Relaxed structures: HfVSi4

Films of HfVSi4 with (010) faces were cut to different thicknesses. Each has the bulk's composition, and bare surfaces. Indices refer to the conventional cell of the ordered crystal (Amm2). The in-plane lattice was held at the bulk's, and all atoms relaxed.

The (010) surface of HfVSi4 (Amm2), 3.6 Å film, relaxed in PBE (VASP):
12
Lattice="13.7984 0 0 0 3.6053 0 0 0 14.7824" pbc="T T F"
Si 12.931 0 5.803
Si 0.751 1.803 5.783
Si 10.123 1.803 6.585
Si 3.881 0 6.818
Hf 8.115 0 7.044
V 5.594 1.803 7.361
V 12.493 1.803 7.421
Hf 1.216 0 7.739
Si 10.78 0 7.964
Si 3.224 1.803 8.198
Si 6.032 0 8.98
Si 7.65 1.803 9

The (010) surface of HfVSi4 (Amm2), 5.3 Å film, relaxed in PBE (VASP):
18
Lattice="13.7984 0 0 0 3.6053 0 0 0 16.5648" pbc="T T F"
Si 0.482 1.803 6.295
Si 12.733 0 6.416
Hf 8.313 0 6.466
Si 10.486 1.803 6.512
Si 3.753 0 6.555
V 5.586 1.803 6.751
Hf 1.363 0 8.282
Si 6.061 0 8.282
Si 10.441 0 8.282
Si 3.55 1.803 8.282
Si 7.739 1.803 8.282
V 12.327 1.803 8.282
V 5.586 1.803 9.814
Si 3.753 0 10.01
Hf 8.313 0 10.099
Si 12.733 0 10.149
Si 10.486 1.803 10.052
Si 0.482 1.803 10.27

The (010) surface of HfVSi4 (Amm2), 7.1 Å film, relaxed in PBE (VASP):
24
Lattice="13.7984 0 0 0 3.6053 0 0 0 18.3472" pbc="T T F"
Si 0.307 1.803 6.158
Si 12.587 0 6.345
Si 3.897 0 6.447
Hf 8.318 0 6.652
Si 10.455 1.803 6.663
V 5.683 1.803 6.838
Hf 1.413 0 7.973
Si 3.582 1.803 8.119
Si 6.054 0 8.41
Si 10.438 0 8.406
V 12.35 1.803 8.355
Si 7.707 1.803 8.474
Si 3.539 0 9.942
Si 12.953 0 9.937
Si 0.808 1.803 9.873
V 5.451 1.803 9.993
Si 10.481 1.803 10.228
Hf 8.312 0 10.374
V 12.582 1.803 11.509
Hf 1.418 0 11.695
Si 3.556 1.803 11.684
Si 10.797 0 11.901
Si 5.688 0 12.003
Si 7.206 1.803 12.189
